Relaxed structures: TaW4N5

In TaW4N5, one W atom in 12 (site 1 of 2) was replaced by Mo or Sb. All runs used one cell of 30 atoms, in which the atoms and the lattice relaxed.

TaW4N5 (Cm), relaxed in r2SCAN (our DFT code):
{"group": "Cm", "cell": {"a": 4.974, "b": 14.357, "c": 2.883, "beta": 90.12}, "sites": [["N", "2a", 0.4637, 0, 0.9988], ["N", "4b", 0.4666, 0.3994, 0.0001], ["N", "4b", 0.4688, 0.2002, 0.0007], ["Ta", "2a", 0.2988, 0.5, 0.4998], ["W", "4b", 0.2997, 0.1011, 0.5008], ["W", "4b", 0.3004, 0.2981, 0.4992]]}

TaW4N5 (Cm), relaxed in PBEsol (our DFT code):
{"group": "Cm", "cell": {"a": 4.956, "b": 14.3, "c": 2.868, "beta": 90.12}, "sites": [["N", "2a", 0.4633, 0, 0.9985], ["N", "4b", 0.4668, 0.3993, 0], ["N", "4b", 0.4687, 0.2001, 0.0008], ["Ta", "2a", 0.2989, 0.5, 0.4997], ["W", "4b", 0.2997, 0.101, 0.5005], ["W", "4b", 0.3003, 0.2983, 0.4996]]}

TaW4N5 (Cm), relaxed in SOGGA (VASP):
{"group": "Cm", "cell": {"a": 4.949, "b": 14.278, "c": 2.867, "beta": 90.11}, "sites": [["N", "2a", 0.4633, 0, 0.9987], ["N", "4b", 0.4668, 0.3993, 0.0001], ["N", "4b", 0.4687, 0.2001, 0.0007], ["Ta", "2a", 0.2989, 0.5, 0.4997], ["W", "4b", 0.2997, 0.101, 0.5007], ["W", "4b", 0.3003, 0.2984, 0.4993]]}

TaW4N5 (Cm), relaxed in HSE06 (our DFT code):
{"group": "Cm", "cell": {"a": 4.953, "b": 14.295, "c": 2.869, "beta": 90.1}, "sites": [["N", "2a", 0.0376, 0.5, 0.001], ["N", "4b", 0.0304, 0.2998, 0.999], ["N", "4b", 0.0336, 0.1006, 0.0004], ["Ta", "2a", 0.2017, 0, 0.5002], ["W", "4b", 0.1991, 0.2021, 0.501], ["W", "4b", 0.2006, 0.3986, 0.499]]}

Mo substituting for W (site 1 of 2) in TaW4N5 (Cm), 1 in 12, relaxed in r2SCAN (our DFT code):
30
Lattice="-2.8855 -0.0004 4.9777 -5.7562 0.0003 -4.9691 -2.8782 -7.1811 -2.484" pbc="T T T"
N -8.634 -7.179 -4.79
N -5.755 -7.18 -4.792
N -5.724 -4.307 -4.803
N -5.753 -1.446 -4.807
W -7.198 -5.732 -3.969
W -7.193 -2.902 -3.984
N -8.609 -5.749 -2.328
N -5.756 -5.74 -2.312
N -2.909 -5.749 -2.328
N -8.597 -2.859 -2.332
N -5.753 -2.877 -2.324
N -2.918 -2.862 -2.329
Ta -10.081 -7.169 -1.48
Mo -10.075 -4.264 -1.48
W -7.201 -4.289 -1.493
W -4.31 -4.287 -1.483
W -7.196 -1.449 -1.486
W -4.324 -1.449 -1.491
N -5.771 -4.304 0.166
N -2.924 -4.307 0.181
N -2.883 -1.451 0.167
N -5.763 -1.441 0.174
W -7.204 -5.737 1.009
W -4.328 -5.726 1.006
W -7.203 -2.887 1.002
W -4.324 -2.904 1.021
Ta -4.32 -0.001 1.002
Ta -1.442 -0.006 0.999
N -2.879 -0.005 2.67
W -4.329 -1.463 3.482

Mo substituting for W (site 1 of 2) in TaW4N5 (Cm), 1 in 12, relaxed in PBEsol (our DFT code):
30
Lattice="-2.8703 -0.0002 4.959 -5.7258 0.0002 -4.9503 -2.8629 -7.1518 -2.4748" pbc="T T T"
N -5.724 -7.151 -4.772
N -8.588 -7.15 -4.769
N -5.701 -4.29 -4.786
N -5.724 -1.442 -4.789
W -7.16 -5.708 -3.956
W -7.156 -2.887 -3.967
N -8.569 -5.723 -2.319
N -5.726 -5.714 -2.305
N -2.888 -5.722 -2.32
N -5.726 -2.864 -2.315
N -2.894 -2.851 -2.321
N -8.562 -2.848 -2.322
Ta -10.027 -7.141 -1.475
Mo -10.025 -4.255 -1.474
W -7.166 -4.271 -1.486
W -4.287 -4.271 -1.478
W -7.16 -1.443 -1.481
W -4.3 -1.443 -1.485
N -5.737 -4.288 0.164
N -2.9 -4.29 0.178
N -5.732 -1.438 0.172
N -2.867 -1.445 0.165
W -7.166 -5.713 1.004
W -4.303 -5.703 1.004
W -7.165 -2.876 0.999
W -4.301 -2.888 1.012
Ta -4.297 0 0.999
Ta -1.434 -0.005 0.995
N -2.864 -0.004 2.663
W -4.305 -1.455 3.47

Mo substituting for W (site 1 of 2) in TaW4N5 (Cm), 1 in 12, relaxed in SOGGA (VASP):
30
Lattice="-2.8685 -0.0005 4.9515 -5.7229 -0.0001 -4.9432 -2.8619 -7.1405 -2.4712" pbc="T T T"
N -8.584 -7.139 -4.762
N -5.722 -7.14 -4.764
N -5.701 -4.284 -4.78
N -5.721 -1.44 -4.782
W -7.157 -5.699 -3.951
W -7.153 -2.882 -3.961
N -8.567 -5.712 -2.315
N -5.724 -5.704 -2.302
N -2.884 -5.712 -2.316
N -5.722 -2.859 -2.312
N -8.56 -2.845 -2.318
N -2.889 -2.848 -2.317
Ta -10.023 -7.131 -1.473
Mo -10.019 -4.251 -1.473
W -7.162 -4.265 -1.484
W -4.285 -4.265 -1.477
W -7.157 -1.441 -1.479
W -4.298 -1.441 -1.482
N -5.733 -4.282 0.163
N -2.894 -4.283 0.176
N -5.729 -1.436 0.172
N -2.865 -1.443 0.165
W -7.163 -5.704 1.002
W -4.302 -5.695 1.002
W -7.161 -2.872 0.997
W -4.299 -2.883 1.01
Ta -4.295 0 0.997
Ta -1.433 -0.004 0.994
N -2.863 -0.004 2.659
W -4.303 -1.452 3.465
